Sr2AgAuAs2 (P-6m2)

This crystal was built from Sr2AgAuBi2 (P-6m2; itself made from SrAgBi by substitution) by replacing Bi by As.

How was it computed?
We optimised the atoms and lattice with plane-wave PBE in GPAW, keeping the symmetry. For comparison we relaxed it with the machine-learned potential PET-OMat-S.

Computing times, on virtual CPUs of a shared server
Method | k-points | One run
PBE (GPAW) | 8×8×4 | 79 s on 2 CPUs
PET-OMat-S | n/a | under 1 s on 1 CPU
One run is the wall time to compute the 6-atom cell from scratch, at fixed geometry with those k-points, plus any analysis of its bands, orbitals and charges, which differs between methods.

The density of states is a broadened average over interpolated bands, and can be 20% or more from the value at the Fermi level itself.

Where are the atoms?
{"space_group": "P-6m2 (No. 187)", "abc_angstrom": [4.55, 4.55, 8.55], "angles": [90, 90, 120], "sites": [["Sr", "2i", 0.6667, 0.3333, 0.2504], ["Ag", "1a", 0, 0, 0], ["Au", "1d", 0.3333, 0.6667, 0.5], ["As", "1b", 0, 0, 0.5], ["As", "1c", 0.3333, 0.6667, 0]]}

What is known of its stability?
At 0 K, PET-OMat-S finds no imaginary vibration in a supercell of 48 atoms.

What does the calculation predict?
Property | PBE | PET-OMat-S
Formation energy (eV/atom) | −0.862 | −0.855
Volume per atom (Å³) | 25.55 | 25.53
Bulk modulus (GPa) | n/a | 52
Density of states at E_F (states/eV per atom) | 0.03 | n/a

It has no band gap in PBE.